Relaxed structures: TaNO

Shear strain was applied to TaNO between [001] and [010]. The strain is the decrease of the right angle between them, in hundredths of a radian. Only the atoms relaxed in the strained cells.

TaNO (P21/c), relaxed in HSE06:
{"group": "P2_1/c", "cell": {"a": 4.966, "b": 5.027, "c": 5.171, "beta": 99.72}, "sites": [["N", "4e", 0.0545, 0.7438, 0.5207], ["O", "4e", 0.4376, 0.1737, 0.6528], ["Ta", "4e", 0.2072, 0.0452, 0.2847]]}

TaNO (P21/c), relaxed in r2SCAN+rVV10:
{"group": "P2_1/c", "cell": {"a": 4.957, "b": 5.028, "c": 5.175, "beta": 99.58}, "sites": [["N", "4e", 0.0569, 0.7439, 0.5204], ["O", "4e", 0.4374, 0.1733, 0.6541], ["Ta", "4e", 0.2068, 0.0451, 0.2841]]}

TaNO (P21/c), +0.75% shear strain between [001] and [010], relaxed in HSE06:
{"group": "P-1", "cell": {"a": 4.967, "b": 5.026, "c": 5.171, "alpha": 89.57, "beta": 80.26, "gamma": 89.93}, "sites": [["N", "2i", 0.0539, 0.2561, 0.4792], ["N", "2i", 0.055, 0.2439, 0.9793], ["O", "2i", 0.4377, 0.8261, 0.3473], ["O", "2i", 0.4377, 0.674, 0.8474], ["Ta", "2i", 0.2069, 0.9553, 0.7153], ["Ta", "2i", 0.2074, 0.5458, 0.2154]]}

TaNO (P21/c), +0.75% shear strain between [001] and [010], relaxed in PBEsol:
{"group": "P-1", "cell": {"a": 4.953, "b": 5.023, "c": 5.173, "alpha": 89.57, "beta": 80.17, "gamma": 89.93}, "sites": [["N", "2i", 0.058, 0.256, 0.4804], ["N", "2i", 0.0593, 0.244, 0.9806], ["O", "2i", 0.4373, 0.8268, 0.3463], ["O", "2i", 0.4375, 0.6732, 0.8463], ["Ta", "2i", 0.2056, 0.9543, 0.7155], ["Ta", "2i", 0.2061, 0.5468, 0.2156]]}

TaNO (P21/c), +0.75% shear strain between [001] and [010], relaxed in r2SCAN:
{"group": "P-1", "cell": {"a": 4.972, "b": 5.034, "c": 5.187, "alpha": 89.57, "beta": 80.35, "gamma": 89.93}, "sites": [["N", "2i", 0.055, 0.2559, 0.4788], ["N", "2i", 0.0562, 0.2441, 0.9789], ["O", "2i", 0.438, 0.6745, 0.8472], ["O", "2i", 0.438, 0.8255, 0.3471], ["Ta", "2i", 0.2067, 0.9553, 0.716], ["Ta", "2i", 0.2073, 0.5459, 0.2161]]}

TaNO (P21/c), +0.75% shear strain between [001] and [010], relaxed in r2SCAN+rVV10:
{"group": "P-1", "cell": {"a": 4.958, "b": 5.028, "c": 5.175, "alpha": 89.57, "beta": 80.41, "gamma": 89.93}, "sites": [["N", "2i", 0.0563, 0.2561, 0.4795], ["N", "2i", 0.0575, 0.2439, 0.9796], ["O", "2i", 0.4375, 0.8265, 0.3461], ["O", "2i", 0.4375, 0.6735, 0.8461], ["Ta", "2i", 0.2065, 0.9555, 0.7159], ["Ta", "2i", 0.2071, 0.5457, 0.216]]}

TaNO (P21/c), +1.5% shear strain between [001] and [010], relaxed in HSE06:
{"group": "P-1", "cell": {"a": 4.967, "b": 5.026, "c": 5.171, "alpha": 89.14, "beta": 80.26, "gamma": 89.85}, "sites": [["N", "2i", 0.0533, 0.2561, 0.4791], ["N", "2i", 0.0556, 0.2439, 0.9793], ["O", "2i", 0.4377, 0.6739, 0.8473], ["O", "2i", 0.4377, 0.8262, 0.3472], ["Ta", "2i", 0.2066, 0.9559, 0.7153], ["Ta", "2i", 0.2077, 0.5464, 0.2155]]}

TaNO (P21/c), +1.5% shear strain between [001] and [010], relaxed in PBEsol:
{"group": "P-1", "cell": {"a": 4.953, "b": 5.023, "c": 5.173, "alpha": 89.14, "beta": 80.17, "gamma": 89.85}, "sites": [["N", "2i", 0.0573, 0.256, 0.4803], ["N", "2i", 0.0599, 0.244, 0.9806], ["O", "2i", 0.4373, 0.8268, 0.3463], ["O", "2i", 0.4376, 0.6733, 0.8463], ["Ta", "2i", 0.2054, 0.9549, 0.7155], ["Ta", "2i", 0.2064, 0.5474, 0.2156]]}

TaNO (P21/c), +1.5% shear strain between [001] and [010], relaxed in r2SCAN:
{"group": "P-1", "cell": {"a": 4.972, "b": 5.035, "c": 5.187, "alpha": 89.14, "beta": 80.35, "gamma": 89.85}, "sites": [["N", "2i", 0.0544, 0.256, 0.4787], ["N", "2i", 0.0567, 0.244, 0.9789], ["O", "2i", 0.4379, 0.6743, 0.847], ["O", "2i", 0.4379, 0.8257, 0.3469], ["Ta", "2i", 0.2064, 0.9559, 0.716], ["Ta", "2i", 0.2076, 0.5465, 0.2162]]}

TaNO (P21/c), +1.5% shear strain between [001] and [010], relaxed in r2SCAN+rVV10:
{"group": "P-1", "cell": {"a": 4.958, "b": 5.028, "c": 5.175, "alpha": 89.14, "beta": 80.41, "gamma": 89.86}, "sites": [["N", "2i", 0.0556, 0.2561, 0.4794], ["N", "2i", 0.058, 0.2439, 0.9796], ["O", "2i", 0.4375, 0.8267, 0.3459], ["O", "2i", 0.4375, 0.6733, 0.846], ["Ta", "2i", 0.2063, 0.956, 0.7159], ["Ta", "2i", 0.2074, 0.5463, 0.216]]}

TaNO (P21/c), +2.25% shear strain between [001] and [010], relaxed in HSE06:
{"group": "P-1", "cell": {"a": 4.967, "b": 5.026, "c": 5.171, "alpha": 88.71, "beta": 80.26, "gamma": 89.78}, "sites": [["N", "2i", 0.0526, 0.2561, 0.4789], ["N", "2i", 0.056, 0.2438, 0.9792], ["O", "2i", 0.4377, 0.674, 0.8473], ["O", "2i", 0.4377, 0.8261, 0.3472], ["Ta", "2i", 0.2064, 0.9565, 0.7152], ["Ta", "2i", 0.2081, 0.547, 0.2156]]}

TaNO (P21/c), +2.25% shear strain between [001] and [010], relaxed in PBEsol:
{"group": "P-1", "cell": {"a": 4.953, "b": 5.023, "c": 5.173, "alpha": 88.71, "beta": 80.17, "gamma": 89.78}, "sites": [["N", "2i", 0.0565, 0.256, 0.4801], ["N", "2i", 0.0605, 0.244, 0.9805], ["O", "2i", 0.4373, 0.8267, 0.3463], ["O", "2i", 0.4377, 0.6733, 0.8463], ["Ta", "2i", 0.2052, 0.9555, 0.7155], ["Ta", "2i", 0.2067, 0.548, 0.2157]]}

TaNO (P21/c), +2.25% shear strain between [001] and [010], relaxed in r2SCAN:
{"group": "P-1", "cell": {"a": 4.972, "b": 5.035, "c": 5.187, "alpha": 88.71, "beta": 80.35, "gamma": 89.78}, "sites": [["N", "2i", 0.0538, 0.256, 0.4785], ["N", "2i", 0.0572, 0.244, 0.9788], ["O", "2i", 0.4379, 0.6744, 0.8471], ["O", "2i", 0.438, 0.8256, 0.3468], ["Ta", "2i", 0.2062, 0.9565, 0.716], ["Ta", "2i", 0.208, 0.5471, 0.2163]]}

TaNO (P21/c), +2.25% shear strain between [001] and [010], relaxed in r2SCAN+rVV10:
{"group": "P-1", "cell": {"a": 4.958, "b": 5.028, "c": 5.175, "alpha": 88.71, "beta": 80.41, "gamma": 89.78}, "sites": [["N", "2i", 0.0548, 0.2561, 0.4792], ["N", "2i", 0.0585, 0.2439, 0.9796], ["O", "2i", 0.4376, 0.8266, 0.3458], ["O", "2i", 0.4376, 0.6734, 0.846], ["Ta", "2i", 0.206, 0.9566, 0.7159], ["Ta", "2i", 0.2077, 0.5469, 0.2161]]}
